Trigonal Hf2Zr2C3O from first principles

The starting structure is a calculated one, made by putting other elements into a structure from the Materials Project or the Crystallography Open Database and relaxing it with the learned potential PET-OMat.

How was it computed?
The geometry is from r2SCAN (our DFT code, 500 eV cutoff) under symmetry constraints. Values from the hybrid HSE06 (our DFT code) and PBEsol (our DFT code) follow a separate relaxation.

Computing times, on virtual CPUs of a shared AMD EPYC server
Method | k-points | One run
r2SCAN (our DFT code) | 12×12×12 | 1.9 min on 1 CPU
r2SCAN (VASP) | 12×12×12 | not given
PBEsol (our DFT code) | 12×12×12 | 83 s on 1 CPU
r2SCAN (our DFT code, second run) | 12×12×12 | 95 s on 2 CPUs
HISS+SOC (our DFT code) | 10×10×10 | 3.6 min on 16 CPUs
HSE06 (our DFT code) | 10×10×10 | 50 s on 12 CPUs
One run is the wall time to compute the 8-atom cell from scratch, at fixed geometry with those k-points, plus any analysis of its bands, orbitals and charges, which differs between methods.

The formation energy's elemental references include diamond-cubic C. HSE06 tends to make a metal's bands too wide and its moments too large, so a GGA is often nearer to measurement. The density of states is a broadened average over interpolated bands, and can be 20% or more from the value at the Fermi level itself.

What does the calculation predict?
Formation energy (eV/atom): r2SCAN gives −1.568, HSE06 gives −1.481, PBEsol gives −1.449
Volume per atom (Å³): r2SCAN gives 12.60, HSE06 gives 12.50, PBEsol gives 12.31
Bulk modulus (GPa): PBEsol gives 230
Density of states at E_F (states/eV per atom): r2SCAN gives 0.29, HSE06 gives 0.24, PBEsol gives 0.30
Shear modulus (GPa): PBEsol gives 159
Debye temperature from elasticity (K): PBEsol gives 569

It has no band gap in r2SCAN. It has none in HISS+SOC or HSE06 either.

What is known of its stability?
At 0 K, PBEsol finds no imaginary vibration at the zone centre.

Where are the atoms?
The crystal is trigonal (R-3m). Its primitive cell in fractional coordinates:
a, b, c = 3.294, 3.294, 10.888 Å; α, β, γ = 98.7°, 90°, 60°
C 0 0 0
C 0.249 0.5019 0.2529
C 0.751 0.4981 0.7471
O 0.5 0 0.5
Zr 0.1215 0.757 0.6355
Zr 0.8785 0.243 0.3645
Hf 0.3738 0.2525 0.8787
Hf 0.6262 0.7475 0.1213